Crystal record: LiAgIn2Se4 (Ama2)

This crystal was modelled from LiAgGa2Se4 (I-4; itself a constructed crystal) by replacing Ga by In, then rearranging the In and Ag atoms into a pattern of space group Ama2.

r2SCAN: meta-GGA DFT (our DFT code), gave the structure
HSE06: hybrid DFT (VASP), at the r2SCAN geometry
PBEsol: plane-wave DFT (our DFT code), relaxed for itself

Computing times, on virtual CPUs of a shared AMD EPYC server
Method | k-points | One run
r2SCAN (our DFT code) | 4×4×3 | 83 s on 2 CPUs
r2SCAN (VASP) | 4×4×3 | not given
PBEsol (our DFT code) | 4×4×3 | 93 s on 1 CPU
r2SCAN (our DFT code, second run) | 4×4×3 | 81 s on 2 CPUs
sX-LDA (VASP) | 2×2×2 | not given
HSE06 (VASP) | 2×2×2 | not given
One run is the wall time to compute the 16-atom cell from scratch, at fixed geometry with those k-points, plus any analysis of its bands, orbitals and charges, which differs between methods.

The crystal is orthorhombic (Ama2). Its primitive cell in POSCAR format:
LiAgIn2Se4
1.0
-3.0211 -5.9904 -3.0211
-3.0211 5.9904 -3.0211
6.0474 0 -6.0474
Li In Ag Se
2 4 2 8
Direct
0.9955 0.0036 0
0.4964 0.5045 0.5
0.5325 0.5274 0
0.9726 0.9675 0.5
0.5118 0.9882 0.25
0.5118 0.9882 0.75
0.9898 0.5102 0.75
0.9898 0.5102 0.25
0.3718 0.6175 0.7507
0.8825 0.1282 0.2507
0.8916 0.6506 0
0.3666 0.1165 0.5
0.3718 0.6175 0.2493
0.8825 0.1282 0.7493
0.3835 0.1334 0
0.8494 0.6084 0.5

Li has 4 Se at 2.46 to 2.70 Å; In has 4 Se at 2.50 to 2.74 Å; Ag has 4 Se at 2.58 to 2.66 Å.

Band gap (eV): r2SCAN gives 0.00, HSE06 gives 0.24, PBEsol gives 0.00
Formation energy (eV/atom): r2SCAN gives −0.744, PBEsol gives −0.563
Volume per atom (Å³): r2SCAN gives 27.36, PBEsol gives 26.69

It has no band gap in r2SCAN.

A sample of this composition has been made, with a cell that fits I-42d (Jomaa, 2023).

At 0 K, the machine-learned potential SevenNet-0 finds no imaginary vibration at the zone centre. In r2SCAN another ordering, of space group C2, lies 49 meV/atom lower.